Triclinic CuMnPO5 from first principles

This crystal was built from LiMnPO5 (P-1) by replacing Li by Cu.

r2SCAN: meta-GGA DFT (VASP), gave the structure
G0W0@HSE06: many-body GW (VASP), at the r2SCAN geometry

Computing times, on virtual CPUs of a shared Intel Xeon server
Method | k-points | One run
r2SCAN (VASP) | 7×7×5 | 26 min on 16 CPUs
G0W0@HSE06 (VASP) | 2×2×2 | 1.9 h on 16 CPUs
One run is the wall time to compute the 16-atom cell from scratch, at fixed geometry with those k-points, plus any analysis of its bands, orbitals and charges, which differs between methods.

The G0W0@HSE06 gap is rough, as its basis and k-mesh aren't fully converged. The formation energy's elemental references include antiferromagnetic fcc Mn and orthorhombic P. Bulk CuMnPO5 was computed with one antiparallel order, which can lower its symmetry. At its relaxed geometry under PBEsol, the parallel order ends about 40 meV per magnetic atom higher, and no other order was tried.

The crystal is triclinic (P-1). Its primitive cell in POSCAR format:
CuMnPO5
1.0
5.2283 0.2493 0.1432
-0.5725 5.3055 0.0875
-2.0441 -2.3797 6.2499
Cu O P Mn
2 10 2 2
Direct
0.2427 0.6022 0.2128
0.7573 0.3978 0.7872
0.0886 0.9176 0.2504
0.9114 0.0824 0.7496
0.1292 0.6583 0.8773
0.8708 0.3417 0.1227
0.2251 0.7363 0.5662
0.7749 0.2637 0.4338
0.3375 0.3172 0.6532
0.6625 0.6828 0.3468
0.3851 0.2715 0.1205
0.6149 0.7285 0.8795
0.3213 0.6142 0.7397
0.6787 0.3858 0.2603
0 0 0
0 0 0.5

At 0 K, the machine-learned potential MACE-MPA-0 finds no imaginary vibration in a supercell of 64 atoms.

Band gap (eV): r2SCAN gives 0.35, G0W0@HSE06 gives 3.83
Formation energy (eV/atom): r2SCAN gives −1.936
Spin moment per atom (μB): r2SCAN gives 0.13
Volume per atom (Å³): r2SCAN gives 11.07

In r2SCAN the valence edge is mainly Mn d and O p; the conduction edge is mainly Cu d and O p. evGW@r2SCAN in the program VASP has no result, as its cycles of GW didn't settle. PBEsol+DMFT in the program w2dynamics has no result, as its self-consistent loop didn't settle.